Relaxed structures: ZrPtSi2

In ZrPtSi2, one Pt atom in 8 was replaced by Cu, Zn or Ir. All runs used one cell of 32 atoms, in which the atoms and the lattice relaxed.

Cu substituting for Pt in ZrPtSi2 (Pmn21), 1 in 8, relaxed in PBEsol:
32
Lattice="8.1189 0 0 -4.0595 -5.7363 -5.2804 4.0595 5.7361 -5.2802" pbc="T T T"
Si 0 -1.362 -8.664
Si 4.059 -1.32 -8.656
Zr 1.999 0.534 -8.629
Zr 6.12 0.534 -8.629
Cu 8.119 2.202 -7.258
Pt 4.059 -3.454 -7.199
Pt 0 -3.449 -7.183
Si 2.031 -1.993 -7.198
Si 6.087 -1.993 -7.198
Pt 4.059 2.263 -7.199
Si -2.03 -4.388 -6.017
Si 2.03 -4.388 -6.017
Zr 0 -0.51 -5.984
Zr 4.059 -0.518 -5.984
Si 1.997 1.362 -6.024
Si 6.122 1.362 -6.024
Si 0 -3.74 -4.563
Si 4.059 -3.741 -4.579
Si 4.059 2.027 -4.572
Pt 6.121 3.464 -4.581
Pt 10.117 3.464 -4.581
Pt 2.048 -2.274 -4.512
Pt 6.071 -2.274 -4.512
Si 8.119 1.975 -4.523
Si 0 -1.33 -3.362
Si 4.059 -1.346 -3.35
Zr 2.051 0.527 -3.35
Zr 6.068 0.527 -3.35
Si 2.054 -2.033 -1.915
Si 6.065 -2.033 -1.915
Zr 0 -0.524 -0.719
Zr 4.059 -0.52 -0.727

Zn substituting for Pt in ZrPtSi2 (Pmn21), 1 in 8, relaxed in PBEsol:
32
Lattice="8.184 0 0 -4.092 -5.7213 -5.2749 4.092 5.7305 -5.2849" pbc="T T T"
Si 0 -1.351 -8.66
Si 4.092 -1.319 -8.66
Zr 2.022 0.536 -8.63
Zr 6.162 0.536 -8.63
Zn 8.184 2.099 -7.296
Pt 0 -3.433 -7.185
Pt 4.092 -3.432 -7.205
Si 2.045 -1.983 -7.204
Si 6.139 -1.983 -7.204
Pt 4.092 2.264 -7.213
Si -2.036 -4.365 -6.011
Si 2.036 -4.365 -6.011
Zr 0 -0.507 -5.964
Zr 4.092 -0.534 -5.979
Si 2.068 1.347 -5.999
Si 6.116 1.347 -5.999
Si 0 -3.725 -4.564
Si 4.092 -3.716 -4.632
Si 4.092 2.037 -4.556
Pt 6.172 3.462 -4.602
Pt 10.196 3.462 -4.602
Pt 2.068 -2.271 -4.49
Pt 6.116 -2.271 -4.49
Si 8.184 1.975 -4.517
Si 4.092 -1.309 -3.351
Si 0 -1.313 -3.35
Zr 2.066 0.534 -3.341
Zr 6.118 0.534 -3.341
Si 2.038 -1.994 -1.909
Si 6.146 -1.994 -1.909
Zr 0 -0.501 -0.705
Zr 4.092 -0.525 -0.727

Ir substituting for Pt in ZrPtSi2 (Pmn21), 1 in 8, relaxed in PBEsol:
32
Lattice="8.105 0 0 -4.0525 -5.7605 -5.3067 4.0525 5.7411 -5.2857" pbc="T T T"
Si 0 -1.362 -8.684
Si 4.052 -1.374 -8.678
Zr 2.035 0.508 -8.671
Zr 6.069 0.508 -8.671
Pt 0 -3.498 -7.205
Pt 4.052 -3.489 -7.199
Si 2.027 -2.025 -7.213
Si 6.078 -2.025 -7.213
Pt 4.052 2.268 -7.194
Ir 8.105 2.288 -7.193
Si 2.001 1.346 -6.059
Si 6.104 1.346 -6.059
Si -2.037 -4.417 -6.041
Si 2.037 -4.417 -6.041
Zr 0 -0.541 -6.036
Zr 4.052 -0.528 -6.024
Si 0 -3.75 -4.579
Pt 2.019 -2.283 -4.575
Pt 6.086 -2.283 -4.575
Si 4.052 1.997 -4.59
Si 8.105 2.024 -4.633
Si 4.052 -3.752 -4.508
Pt 6.067 3.471 -4.524
Pt 10.143 3.471 -4.524
Si 0 -1.366 -3.393
Si 4.052 -1.372 -3.379
Zr 2.018 0.525 -3.385
Zr 6.087 0.525 -3.385
Si 2.041 -2.019 -1.919
Si 6.064 -2.019 -1.919
Zr 0 -0.541 -0.732
Zr 4.052 -0.531 -0.717
